Relaxed structures: Mg4La2PtLi

In Mg4La2PtLi, a fraction x of the Mg atoms was replaced by In. Every composition used one cell of 16 atoms with 8 of these sites, and the atoms and the lattice relaxed.

Mg4La2PtLi (Pm), relaxed in r2SCAN:
{"group": "Pm", "cell": {"a": 4.459, "b": 8.398, "c": 5.713, "beta": 112.95}, "sites": [["La", "1a", 0.9988, 0, 0.9976], ["La", "1b", 0.884, 0.5, 0.768], ["Li", "1b", 0.1657, 0.5, 0.3319], ["Mg", "2c", 0.2853, 0.1854, 0.5706], ["Mg", "2c", 0.5904, 0.2937, 0.1805], ["Pt", "1a", 0.7153, 0, 0.4302]]}

Mg4La2PtLi (Pm), relaxed in PBEsol:
{"group": "Pm", "cell": {"a": 4.387, "b": 8.328, "c": 5.66, "beta": 112.8}, "sites": [["La", "1a", 0.0014, 0, 0.0026], ["La", "1b", 0.8819, 0.5, 0.764], ["Li", "1b", 0.1648, 0.5, 0.33], ["Mg", "2c", 0.2878, 0.187, 0.5757], ["Mg", "2c", 0.5883, 0.295, 0.1765], ["Pt", "1a", 0.7146, 0, 0.4291]]}

Mg3InLa2PtLi (Cm), relaxed in PBEsol:
{"group": "Cm", "cell": {"a": 9.0, "b": 16.233, "c": 5.627, "beta": 113.5}, "sites": [["In", "4b", 0.1042, 0.3494, 0.4163], ["La", "2a", 0.3062, 0.5, 0.2481], ["La", "2a", 0.3155, 0, 0.2384], ["La", "4b", 0.2499, 0.2513, 0.999], ["Li", "2a", 0.1672, 0, 0.6641], ["Li", "2a", 0.1674, 0.5, 0.6737], ["Mg", "4b", 0.1059, 0.1578, 0.4237], ["Mg", "4b", 0.4538, 0.1025, 0.8207], ["Mg", "4b", 0.4583, 0.3992, 0.829], ["Pt", "4b", 0.3923, 0.2511, 0.5692]]}

Mg2In2La2PtLi (P1), relaxed in r2SCAN:
16
Lattice="-0.0237 2.3455 5.1675 -0.0236 -7.0568 5.1766 7.8727 -4.7013 -0.0348" pbc="T T T"
In 1.582 -2.352 2.129
Pt 7.836 -4.699 2.821
Li 3.985 -7.058 3.505
Li 3.985 -2.357 3.501
Mg 2.286 -4.706 4.25
Mg 2.285 -0.005 4.245
In 5.426 -4.706 4.323
La 7.781 -7.058 5.098
La 7.781 -2.356 5.093
La 3.881 -2.36 6.45
La 3.881 -7.061 6.454
Mg 6.423 -9.408 7.303
In 1.559 -4.708 7.301
Mg 6.423 -4.707 7.298
Pt 7.812 -7.055 7.993
In 5.402 -7.062 9.495

Mg2In2La2PtLi (P1), relaxed in PBEsol:
16
Lattice="-0.0135 2.3156 5.1259 -0.0133 -6.9582 5.131 7.7833 -4.6373 -0.0214" pbc="T T T"
In 1.569 -2.319 2.105
Pt 7.761 -4.636 2.809
Li 3.944 -6.96 3.489
Li 3.944 -2.323 3.487
Mg 2.284 -4.64 4.242
Mg 2.284 -0.003 4.24
In 5.37 -4.64 4.298
La 7.705 -2.322 5.047
La 7.705 -6.959 5.05
La 3.845 -6.961 6.419
La 3.845 -2.324 6.416
Mg 6.344 -9.277 7.231
In 1.556 -4.64 7.233
Mg 6.344 -4.64 7.228
Pt 7.747 -6.957 7.937
In 5.357 -6.961 9.426

MgIn7La4Pt2Li2 (P1), relaxed in PBEsol:
16
Lattice="0.0319 2.3403 5.3777 0.0314 -7.028 5.3807 7.4047 -4.6834 0.0516" pbc="T T T"
In 1.505 -2.345 2.094
Pt 0.05 0.001 2.818
Li 3.728 -7.026 3.826
Li 3.612 -2.344 3.85
In 5.205 -4.617 4.543
In 2.245 -4.68 4.61
In 2.271 -0.005 4.588
La 7.404 -7.027 5.224
La 3.74 -6.999 6.902
La 3.707 -2.374 6.9
In 1.523 -4.681 7.529
In 5.983 -4.684 7.527
Mg 6.058 -9.371 7.641
Pt 7.448 -7.029 8.245
In 5.237 -7.098 10.024
La 0.089 -4.692 10.592

In4La2PtLi (Pm), relaxed in r2SCAN:
{"group": "Pm", "cell": {"a": 4.759, "b": 7.376, "c": 6.011, "beta": 113.29}, "sites": [["In", "2c", 0.3033, 0.1985, 0.6067], ["In", "2c", 0.5743, 0.3006, 0.1481], ["La", "1a", 0.0193, 0, 0.0385], ["La", "1b", 0.8559, 0.5, 0.7125], ["Li", "1b", 0.1438, 0.5, 0.2874], ["Pt", "1a", 0.7408, 0, 0.4819]]}

In4La2PtLi (Pm), relaxed in PBEsol:
{"group": "Pm", "cell": {"a": 4.717, "b": 7.299, "c": 5.919, "beta": 113.46}, "sites": [["In", "2c", 0.3038, 0.1999, 0.6078], ["In", "2c", 0.574, 0.3004, 0.1473], ["La", "1a", 0.0199, 0, 0.0397], ["La", "1b", 0.8559, 0.5, 0.7125], ["Li", "1b", 0.1435, 0.5, 0.2868], ["Pt", "1a", 0.7401, 0, 0.4807]]}
